Relaxed structures: LaAuAl3

In LaAuAl3, one Al atom in 15 (4-fold site) was replaced by Si, Zn or In. All runs used one cell of 25 atoms, in which the atoms and the lattice relaxed.

Si substituting for Al (4-fold site) in LaAuAl3 (I4mm), 1 in 15, relaxed in PBEsol (VASP):
25
Lattice="-6.5036 -2.1657 -5.3975 -2.1681 6.4979 5.3975 -2.1681 6.4979 -5.3975" pbc="T T T"
Al -6.53 4.313 -8.114
Al -8.644 6.448 -8.089
La -6.498 2.167 -5.469
La -6.504 6.498 -5.5
Au -4.31 4.347 -4.067
Au -8.698 8.649 -4.067
Au -4.336 0 -4.03
Au -4.337 8.712 -3.968
Al -4.309 2.185 -2.716
Al -2.168 4.332 -2.698
Al -6.456 4.366 -2.715
Al -8.691 6.5 -2.7
Al -4.317 6.496 -2.7
Al -6.552 8.63 -2.715
Al -6.497 2.17 -1.15
Al -6.511 10.826 -1.15
Al -2.171 2.187 -1.059
Al -6.504 6.498 -1.102
Al -2.165 6.477 -1.059
La -4.342 4.331 -0.072
La -4.332 8.669 -0.132
Au -2.167 6.45 1.429
Al -4.364 6.548 2.706
Si -2.168 4.332 2.76
La -2.172 6.493 5.266

Zn substituting for Al (4-fold site) in LaAuAl3 (I4mm), 1 in 15, relaxed in PBEsol (VASP):
25
Lattice="-6.5169 -2.1762 -5.3919 -2.173 6.5305 5.3919 -2.173 6.5305 -5.3919" pbc="T T T"
Al -6.522 4.346 -8.088
Al -8.706 6.524 -8.091
La -6.521 2.183 -5.487
La -6.518 6.531 -5.528
Au -4.345 0 -3.992
Au -8.685 4.361 -4.016
Au -4.348 4.358 -4.02
Au -8.687 8.703 -4.02
Au -4.35 8.701 -4.016
Al -4.341 2.185 -2.696
Al -6.523 4.365 -2.699
Al -2.173 4.354 -2.703
Al -8.683 6.533 -2.699
Al -4.353 6.529 -2.699
Al -6.513 8.697 -2.699
Al -6.547 2.181 -1.12
Al -2.168 2.183 -1.099
Al -6.518 6.531 -1.085
Al -2.177 6.524 -1.099
Al -6.489 10.881 -1.12
La -4.341 4.348 -0.095
La -8.689 4.362 -0.121
La -4.347 8.7 -0.121
Al -4.329 6.538 2.693
Zn -2.173 4.354 2.781

In substituting for Al (4-fold site) in LaAuAl3 (I4mm), 1 in 15, relaxed in PBEsol (VASP):
25
Lattice="-6.5263 -2.189 -5.4345 -2.176 6.569 5.4345 -2.176 6.569 -5.4345" pbc="T T T"
Al -6.533 4.384 -8.164
Al -8.702 6.549 -8.157
Al -4.408 4.374 -6.514
La -6.533 2.185 -5.551
La -6.527 6.569 -5.562
Au -8.7 4.497 -4.088
Au -4.354 8.642 -4.088
Au -4.351 0 -4.035
Au -4.353 4.365 -4.036
Au -8.701 8.774 -4.036
Al -4.345 2.185 -2.73
Al -6.524 4.412 -2.717
Al -2.176 4.379 -2.721
Al -4.366 6.535 -2.704
Al -8.688 6.603 -2.704
Al -6.53 8.727 -2.717
Al -6.47 2.196 -1.08
Al -2.174 2.193 -1.122
Al -6.527 6.569 -1.081
Al -2.178 6.566 -1.122
La -8.703 4.387 -0.095
La -4.345 4.385 -0.117
La -4.351 8.752 -0.095
In -2.176 4.379 2.745
Al -4.352 6.59 2.712
